Computed properties of ZrW2MoSe5S3 (Pm)

ZrW2MoSe5S3 was modelled from ZrW2MoS8 (Pmm2; itself made from MoS2 by substitution) by replacing 62.5% of the S by Se in an ordered pattern.

How was it computed?
The geometry is from r2SCAN+D3(BJ) (VASP, 450 eV cutoff) under symmetry constraints. Values from rev-vdW-DF2 (VASP) follow a separate relaxation.

Computing times, on virtual CPUs of a shared Intel Xeon server
Method | k-points | One run
r2SCAN+D3(BJ) (VASP) | 10×3×6 | 3.9 min on 4 CPUs
rev-vdW-DF2 (VASP) | 10×3×6 | 1.7 min on 8 CPUs
rSCAN (VASP) | 10×3×6 | 4.1 min on 4 CPUs
HSE06+D3(BJ) (VASP) | 10×4×6 | 1.9 h on 16 CPUs
One run is the wall time to compute the 12-atom cell from scratch, at fixed geometry with those k-points, plus any analysis of its bands, orbitals and charges, which differs between methods. HSE06+D3(BJ) (VASP) takes its exact exchange from every second k-point along each axis.

The formation energy's elemental references include the S8 molecule. Optical values are for the mean permittivity over polarisations, from direct transitions, broadened by 0.1 eV or more, and lack excitons, local fields and phonons. They have a k-mesh of their own (14×4×8), which can leave them a few per cent off. In tests on known crystals, the index and extinction at 193 nm were typically 0.1 off, and at times 0.6.

Where are the atoms?
The crystal is monoclinic (Pm). Its primitive cell in extended XYZ format, in Å:
12
Lattice="3.3243 0 0 0 12.7916 -0.1326 0 -0.0616 5.7988" pbc="T T T"
Se 1.662 4.752 1
Se 1.662 1.601 4.8
Se 0 4.624 3.777
Se 0 8.199 3.802
Se 0 11.074 1.735
S 1.662 7.911 1.039
S 1.662 11.253 4.636
S 0 1.438 1.914
Zr 1.662 6.406 4.726
Mo 1.662 12.762 0.796
W 0 12.733 3.676
W 0 6.419 1.962

What is known of its stability?
Its r2SCAN+D3(BJ) energy of mixing from ZrW2MoS8 and ZrW2MoSe8 in the Pmm2 structure is +13 meV/atom.

What does the calculation predict?
Property | r2SCAN+D3(BJ) | rev-vdW-DF2
Formation energy (eV/atom) | −0.878 | −0.815
Volume per atom (Å³) | 20.55 | 20.50
Reflectance at 589 nm (%) | 34.4 | 38.9
Refractive index at 589 nm | 3.73 | 4.17
Extinction coefficient at 193 nm | 2.15 | 2.19

It has no band gap in r2SCAN+D3(BJ), and the states at the Fermi level are mainly W d and Se p. It has none in HSE06+D3(BJ) either.